Computed properties of SnGe7Se5Te2S (Pm)

This crystal was built from SnGe7Se5Te3 (Pm; itself made from GeSe by substitution) by replacing 33.3% of the Te by S in an ordered pattern.

We optimised the atoms and lattice with plane-wave rev-vdW-DF2 in VASP, keeping the symmetry. We then ran the hybrid HSE06@PBE (GPAW) and rSCAN (GPAW) on the result.

Computing times, on virtual CPUs of a shared server
Method | k-points | One run
rev-vdW-DF2 (VASP) | 3×6×2 | not given
rSCAN (GPAW) | 3×6×2 | 5.9 min on 8 CPUs
HSE06@PBE (GPAW) | 2×3×1 | 61 s on 4 CPUs
One run is the wall time to compute the 16-atom cell from scratch, at fixed geometry with those k-points, plus any analysis of its bands, orbitals and charges, which differs between methods.

The HSE06@PBE k-mesh misses a band edge, which was reached by a step of 0.31 eV along the rev-vdW-DF2 bands. Spin-orbit coupling is left out of the properties listed below, though the crystal holds Te. The formation energy's elemental references include the S8 molecule. In rev-vdW-DF2, the conduction edge lies off the points of symmetry and was only roughly located, which at times puts the electron mass 10% or more off.

The crystal is monoclinic (Pm). Its primitive cell in fractional coordinates:
a, b, c = 8.813, 3.996, 12.141 Å; α, β, γ = 90°, 111.35°, 90°
Ge 0.0107 0 0.1387
Ge 0.0031 0.5 0.8653
Ge 0.8706 0.5 0.3791
Ge 0.104 0 0.6332
Ge 0.5215 0.5 0.8814
Ge 0.3693 0.5 0.3757
Ge 0.63 0 0.6326
Se 0.8225 0.5 0.1535
Se 0.6661 0 0.3544
Se 0.7041 0 0.8611
Se 0.8263 0.5 0.6383
Se 0.1678 0 0.3628
Sn 0.52 0 0.1079
S 0.1685 0 0.8439
Te 0.3293 0.5 0.6423
Te 0.2864 0.5 0.1295

Its rev-vdW-DF2 energy of mixing from SnGe7Se5Te3 and SnGe7Se5S3 in the Pm structure is +7 meV/atom.

Property | Method and value
Band gap (eV) | rev-vdW-DF2 gives 0.51, HSE06@PBE gives 0.98, rSCAN gives 0.66
Formation energy (eV/atom) | rev-vdW-DF2 gives −0.228
Volume per atom (Å³) | rev-vdW-DF2 gives 24.89
Harmonic-mean electron mass (m_e) | rev-vdW-DF2 gives 0.226

In rev-vdW-DF2 the gap is indirect; the conduction edge is mainly Ge p.